Relaxed structures: Al4PAs2Sb

One point defect at a time was put into Al4PAs2Sb: P-on-Al antisite (next to 2 As, 1 P and 1 Sb); Sb vacancy. The perfect cell has 32 atoms. Its lattice was held, and the atoms relaxed.

A neutral P-on-Al antisite (next to 2 As, 1 P and 1 Sb) in Al4PAs2Sb (Pmm2), 32-atom cell, relaxed in r2SCAN (VASP):
32
Lattice="-8.13 0 -5.7295 8.13 0 -5.7295 0 -8.1507 -5.7295" pbc="T T T"
Sb 0 -8.127 -14.324
P 0 -4.09 -14.307
Al -2.047 -8.131 -12.694
Al 2.047 -8.131 -12.694
As -2.007 -6.008 -11.45
As 2.007 -6.008 -11.45
As -2.035 -2.153 -11.468
As 2.035 -2.153 -11.468
Al -4.069 -2.212 -10.066
Al 0 -2.202 -10.073
Al 4.069 -2.212 -10.066
Al -4.019 -5.94 -10.044
Al 0 -5.94 -10.037
Al 4.019 -5.94 -10.044
P -4.065 -4.069 -8.594
P 0 -4.059 -8.58
P 4.065 -4.069 -8.594
Al -6.092 -4.095 -7.278
Al -2.042 -4.071 -7.275
Al 2.042 -4.071 -7.275
Al 6.092 -4.095 -7.278
Al -6.082 -0.012 -6.962
Al 6.082 -0.012 -6.962
As -2.162 -6.021 -5.768
As 2.162 -6.021 -5.768
As -2.024 -2.133 -5.739
As 2.024 -2.133 -5.739
P 0 -5.911 -4.341
Al 0 -2.217 -4.329
Sb -4.065 -0.006 -2.883
Sb 0 -0.01 -2.853
Sb 4.065 -0.006 -2.883

A neutral P-on-Al antisite (next to 2 As, 1 P and 1 Sb) in Al4PAs2Sb (Pmm2), 32-atom cell, relaxed in PBEsol (VASP):
32
Lattice="-8.1298 0 -5.7226 8.1298 0 -5.7226 0 -8.1487 -5.7226" pbc="T T T"
Sb 0 -8.128 -14.307
P 0 -4.105 -14.306
Al -2.048 -8.128 -12.677
Al 2.048 -8.128 -12.677
As -2.033 -2.158 -11.459
As 2.033 -2.158 -11.459
As -2.01 -6.002 -11.437
As 2.01 -6.002 -11.437
Al -4.067 -2.214 -10.054
Al 0 -2.203 -10.06
Al 4.067 -2.214 -10.054
Al -4.023 -5.934 -10.028
Al 0 -5.938 -10.023
Al 4.023 -5.934 -10.028
P -4.062 -4.066 -8.577
P 0 -4.058 -8.567
P 4.062 -4.066 -8.577
Al -6.095 -4.098 -7.281
Al -2.038 -4.066 -7.269
Al 2.038 -4.066 -7.269
Al 6.095 -4.098 -7.281
Al -6.087 -0.01 -6.949
Al 6.087 -0.01 -6.949
As -2.137 -6.011 -5.746
As 2.137 -6.011 -5.746
As -2.026 -2.131 -5.732
As 2.026 -2.131 -5.732
P 0 -5.922 -4.34
Al 0 -2.222 -4.326
Sb -4.062 -0.004 -2.88
Sb 0 -0.013 -2.854
Sb 4.062 -0.004 -2.88

A neutral Sb vacancy in Al4PAs2Sb (Pmm2), 32-atom cell, spin-polarized, relaxed in r2SCAN (VASP):
{"group": "Fmm2", "cell": {"a": 16.26, "b": 16.301, "c": 11.459}, "sites": [["Al", "8c", 0, 0.1316, 0.1135], ["Al", "8c", 0, 0.1409, 0.6257], ["Al", "8d", 0.0863, 0, 0.3916], ["Al", "8d", 0.1334, 0, 0.8849], ["Al", "16e", 0.1257, 0.2467, 0.3666], ["Al", "16e", 0.2495, 0.1325, 0.1239], ["As", "16e", 0.1235, 0.1291, 0.5023], ["As", "16e", 0.1264, 0.1301, 0.9962], ["P", "8b", 0.25, 0.25, 0.2488], ["P", "8c", 0, 0.2412, 0.2519], ["Sb", "4a", 0, 0, 0.7491], ["Sb", "8d", 0.2285, 0, 0.2564]]}

A neutral Sb vacancy in Al4PAs2Sb (Pmm2), 32-atom cell, spin-polarized, relaxed in PBEsol (VASP):
{"group": "Fmm2", "cell": {"a": 16.26, "b": 16.297, "c": 11.445}, "sites": [["Al", "8c", 0, 0.1297, 0.116], ["Al", "8c", 0, 0.1416, 0.6252], ["Al", "8d", 0.0856, 0, 0.3901], ["Al", "8d", 0.1334, 0, 0.8845], ["Al", "16e", 0.1256, 0.2468, 0.3665], ["Al", "16e", 0.2494, 0.1323, 0.1241], ["As", "16e", 0.1237, 0.1286, 0.5017], ["As", "16e", 0.1261, 0.13, 0.9966], ["P", "8b", 0.25, 0.25, 0.2488], ["P", "8c", 0, 0.2408, 0.2524], ["Sb", "4a", 0, 0, 0.7479], ["Sb", "8d", 0.2279, 0, 0.2569]]}
